Crystal record: YGaAl4N6 (P3m1)

This crystal was derived from InGaAl4N6 (P3m1; itself made from AlN by substitution) by replacing In by Y.

PBE: plane-wave DFT (VASP), gave the structure
SevenNet-0: machine-learned potential, relaxed for itself

Computing times, on virtual CPUs of a shared server
Method | k-points | One run
PBE (VASP) | 9×9×2 | 2.3 min on 1 CPU
SevenNet-0 | n/a | under 1 s on 1 CPU
One run is the wall time to compute the 12-atom cell from scratch, at fixed geometry with those k-points, plus any analysis of its bands, orbitals and charges, which differs between methods.

Trigonal, P3m1 (No. 156), with a = 3.233 Å, c = 15.851 Å
N 1c (2/3, 1/3, 0.2674), 1b (1/3, 2/3, 0.1135), 1c (2/3, 1/3, 0.6370), 1b (1/3, 2/3, 0.4793), 1c (2/3, 1/3, 0.9578), 1b (1/3, 2/3, 0.8026)
Al 1c (2/3, 1/3, 0.1483), 1c (2/3, 1/3, 0.5162), 1c (2/3, 1/3, 0.8372), 1b (1/3, 2/3, 0.9930)
Ga 1b (1/3, 2/3, 0.6768)
Y 1b (1/3, 2/3, 0.3309)

Y has 4 N at 2.12 to 2.35 Å; Al has 4 N at 1.89 to 1.96 Å; Ga has 4 N at 1.97 to 1.99 Å.

At 0 K, SevenNet-0 finds it unstable against strain.

Property | PBE | SevenNet-0
Band gap (eV) | 2.40 | n/a
Formation energy (eV/atom) | −1.141 | −1.169
Volume per atom (Å³) | 11.96 | 12.01
Harmonic-mean electron mass (m_e) | 0.291 | n/a
Harmonic-mean hole mass (m_e) | 0.91 | n/a

In PBE the gap is indirect; the valence edge is mainly N p.